Relaxed structures: GeSiO4

A uniaxial stress strained GeSiO4 along [100]. Positive strain is tensile. Indices refer to the conventional cell of the ordered crystal (Cmmm). On the tetragonal axes of the simpler crystal in which Si and Ge aren't told apart, [100] is of the type <110>. The atoms and the rest of the lattice relaxed, so that the only stress is the imposed one.

GeSiO4 (Cmmm), +1% uniaxial strain along [100], relaxed in r2SCAN (VASP):
{"group": "Cmmm", "cell": {"a": 6.108, "b": 6.118, "c": 2.766}, "sites": [["Ge", "2c", 0, 0.5, 0.5], ["O", "4g", 0.203, 0.5, 0], ["O", "4j", 0, 0.1858, 0.5], ["Si", "2a", 0, 0, 0]]}

GeSiO4 (Cmmm), +1% uniaxial strain along [100], relaxed in PBEsol (GPAW):
{"group": "Cmmm", "cell": {"a": 6.145, "b": 6.147, "c": 2.785}, "sites": [["Ge", "2c", 0, 0.5, 0.5], ["O", "4g", 0.2028, 0.5, 0], ["O", "4j", 0, 0.1857, 0.5], ["Si", "2a", 0, 0, 0]]}

GeSiO4 (Cmmm), +2% uniaxial strain along [100], relaxed in r2SCAN (VASP):
{"group": "Cmmm", "cell": {"a": 6.124, "b": 6.168, "c": 2.757}, "sites": [["Ge", "2c", 0, 0.5, 0.5], ["O", "4h", 0.1853, 0, 0.5], ["O", "4i", 0, 0.2976, 0], ["Si", "2a", 0, 0, 0]]}

GeSiO4 (Cmmm), +2% uniaxial strain along [100], relaxed in PBEsol (GPAW):
{"group": "Cmmm", "cell": {"a": 6.154, "b": 6.206, "c": 2.775}, "sites": [["Ge", "2c", 0, 0.5, 0.5], ["O", "4h", 0.1853, 0, 0.5], ["O", "4i", 0, 0.2977, 0], ["Si", "2a", 0, 0, 0]]}

GeSiO4 (Cmmm), +3% uniaxial strain along [100], relaxed in r2SCAN (VASP):
{"group": "Cmmm", "cell": {"a": 6.13, "b": 6.229, "c": 2.749}, "sites": [["Ge", "2c", 0, 0.5, 0.5], ["O", "4h", 0.1849, 0, 0.5], ["O", "4i", 0, 0.2983, 0], ["Si", "2a", 0, 0, 0]]}

GeSiO4 (Cmmm), +3% uniaxial strain along [100], relaxed in PBEsol (GPAW):
{"group": "Cmmm", "cell": {"a": 6.161, "b": 6.267, "c": 2.766}, "sites": [["Ge", "2c", 0, 0.5, 0.5], ["O", "4h", 0.1849, 0, 0.5], ["O", "4i", 0, 0.2984, 0], ["Si", "2a", 0, 0, 0]]}

GeSiO4 (Cmmm), +3% uniaxial strain along [100], other dimensions held, relaxed in r2SCAN (VASP):
{"group": "Cmmm", "cell": {"a": 6.113, "b": 6.229, "c": 2.776}, "sites": [["Ge", "2c", 0, 0.5, 0.5], ["O", "4h", 0.185, 0, 0.5], ["O", "4i", 0, 0.2982, 0], ["Si", "2a", 0, 0, 0]]}

GeSiO4 (Cmmm), +3% uniaxial strain along [100], other dimensions held, relaxed in PBEsol (GPAW):
{"group": "Cmmm", "cell": {"a": 6.141, "b": 6.267, "c": 2.795}, "sites": [["Ge", "2c", 0, 0.5, 0.5], ["O", "4h", 0.185, 0, 0.5], ["O", "4i", 0, 0.2984, 0], ["Si", "2a", 0, 0, 0]]}
